Relaxed structures: AcCl3

The amount of Sr in AcCl3 was varied, by putting it in place of one Ac atom in cells of 24 and 16 atoms. In each cell the atoms and the lattice relaxed.

AcCl3 (P63/m), relaxed in r2SCAN+D3(BJ)-ATM:
{"group": "P6_3/m", "cell": {"a": 7.605, "c": 4.553}, "sites": [["Ac", "2c", "1/3", "2/3", 0.25], ["Cl", "6h", 0.0865, 0.3857, 0.75]]}

Sr substituting for Ac in AcCl3 (P63/m), 16.7% Sr, relaxed in r2SCAN:
{"group": "R3", "cell": {"a": 13.368, "c": 13.646}, "sites": [["Ac", "3a", 0, 0, 0.4148], ["Ac", "3a", 0, 0, 0.7524], ["Ac", "9b", 0.0003, 0.668, 0.9167], ["Cl", "9b", 0.0701, 0.566, 0.7508], ["Cl", "9b", 0.0709, 0.5621, 0.0827], ["Cl", "9b", 0.0719, 0.5631, 0.4166], ["Cl", "9b", 0.1735, 0.0731, 0.5832], ["Cl", "9b", 0.1744, 0.0739, 0.2508], ["Cl", "9b", 0.1744, 0.0732, 0.9159], ["Sr", "3a", 0, 0, 0.0828]]}

Sr substituting for Ac in AcCl3 (P63/m), 16.7% Sr, relaxed in PBEsol:
{"group": "R3", "cell": {"a": 13.183, "c": 13.424}, "sites": [["Ac", "3a", 0, 0, 0.0857], ["Ac", "3a", 0, 0, 0.7483], ["Ac", "9b", 0.0004, 0.6659, 0.9167], ["Cl", "9b", 0.07, 0.565, 0.0839], ["Cl", "9b", 0.0716, 0.5632, 0.7498], ["Cl", "9b", 0.0718, 0.5626, 0.4164], ["Cl", "9b", 0.174, 0.0725, 0.9169], ["Cl", "9b", 0.1746, 0.0732, 0.5839], ["Cl", "9b", 0.1752, 0.0731, 0.2491], ["Sr", "3a", 0, 0, 0.416]]}

Sr substituting for Ac in AcCl3 (P63/m), 16.7% Sr, relaxed in r2SCAN+D3(BJ)-ATM:
{"group": "R3", "cell": {"a": 13.201, "c": 13.583}, "sites": [["Ac", "3a", 0, 0, 0.4152], ["Ac", "3a", 0, 0, 0.7523], ["Ac", "9b", 0.0005, 0.6657, 0.5833], ["Cl", "9b", 0.0696, 0.5628, 0.7507], ["Cl", "9b", 0.0702, 0.561, 0.4164], ["Cl", "9b", 0.0706, 0.5607, 0.083], ["Cl", "9b", 0.1754, 0.0714, 0.5836], ["Cl", "9b", 0.1756, 0.0714, 0.2505], ["Cl", "9b", 0.1761, 0.0716, 0.9157], ["Sr", "3a", 0, 0, 0.0826]]}

Sr substituting for Ac in AcCl3 (P63/m), 25% Sr, spin-polarized, relaxed in r2SCAN:
{"group": "P-6", "cell": {"a": 7.721, "c": 9.071}, "sites": [["Ac", "1f", "2/3", "1/3", 0.5], ["Ac", "2h", "1/3", "2/3", 0.2489], ["Cl", "3j", 0.0911, 0.3906, 0], ["Cl", "3k", 0.0864, 0.3873, 0.5], ["Cl", "6l", 0.392, 0.3073, 0.2507], ["Sr", "1e", "2/3", "1/3", 0]]}

Sr substituting for Ac in AcCl3 (P63/m), 25% Sr, spin-polarized, relaxed in PBEsol:
{"group": "P-6", "cell": {"a": 7.605, "c": 8.926}, "sites": [["Ac", "1f", "2/3", "1/3", 0.5], ["Ac", "2h", "1/3", "2/3", 0.2482], ["Cl", "3j", 0.0908, 0.3891, 0], ["Cl", "3k", 0.0867, 0.3872, 0.5], ["Cl", "6l", 0.3905, 0.3054, 0.251], ["Sr", "1e", "2/3", "1/3", 0]]}

Sr substituting for Ac in AcCl3 (P63/m), 25% Sr, spin-polarized, relaxed in r2SCAN+D3(BJ)-ATM:
{"group": "P-6", "cell": {"a": 7.612, "c": 9.042}, "sites": [["Ac", "1f", "2/3", "1/3", 0.5], ["Ac", "2h", "1/3", "2/3", 0.2485], ["Cl", "3j", 0.0897, 0.386, 0], ["Cl", "3k", 0.0863, 0.3829, 0.5], ["Cl", "6l", 0.387, 0.3018, 0.2504], ["Sr", "1e", "2/3", "1/3", 0]]}
